Tetragonal YPdTlO4 from first principles

This crystal was derived from LaPdInO4 (I4mm; itself made from La2CuO4 by substitution) by replacing La by Y, then replacing In by Tl.

We optimised the atoms and lattice with plane-wave PBE in VASP, keeping the symmetry. We then ran r2SCAN (VASP) on the result. For comparison we relaxed it with the machine-learned potential MACE-MPA-0.

Computing times, on virtual CPUs of a shared server
Method | k-points | One run
PBE (VASP) | 10×10×10 | 3 min on 1 CPU
r2SCAN (VASP) | 10×10×10 | 5.5 min on 2 CPUs
MACE-MPA-0 | n/a | under 1 s on 1 CPU
One run is the wall time to compute the 7-atom cell from scratch, at fixed geometry with those k-points, plus any analysis of its bands, orbitals and charges, which differs between methods.

A machine-learned potential finds that this structure, once disturbed, distorts and gains at least 105 meV per atom. The density of states is a broadened average over interpolated bands, and can be 20% or more from the value at the Fermi level itself. The orbitals' densities at the program's own Fermi level add up to more than the PBE density of states. Two such values in three are over 10% too low, and some by half. Spin-orbit coupling is left out of the properties listed below, though the crystal holds Tl.

The crystal is tetragonal (I4mm). Its primitive cell in extended XYZ format, in Å:
7
Lattice="0 -3.9808 0 -3.9808 0 0 1.9904 -1.9904 -5.9512" pbc="T T T"
O 0 -1.99 -5.899
O -1.99 -3.981 -5.899
O -1.99 -3.981 -2.907
O 0 -1.99 -2.907
Pd 0 -3.981 -0.274
Tl 0 -3.981 -4.097
Y -1.99 -1.99 -1.823

Property | Method and value
Band gap (eV) | PBE gives 0.00, r2SCAN gives 0.12
Formation energy (eV/atom) | PBE gives −1.465, MACE-MPA-0 gives −1.611
Volume per atom (Å³) | PBE gives 13.47, MACE-MPA-0 gives 13.38
Density of states at E_F (states/eV per atom) | PBE gives 0.10

It has no band gap in PBE, and the states at the Fermi level are mainly Pd d and O p.

At 0 K, MACE-MPA-0 finds it unstable, with imaginary vibration at the zone centre (down to 136i cm⁻¹).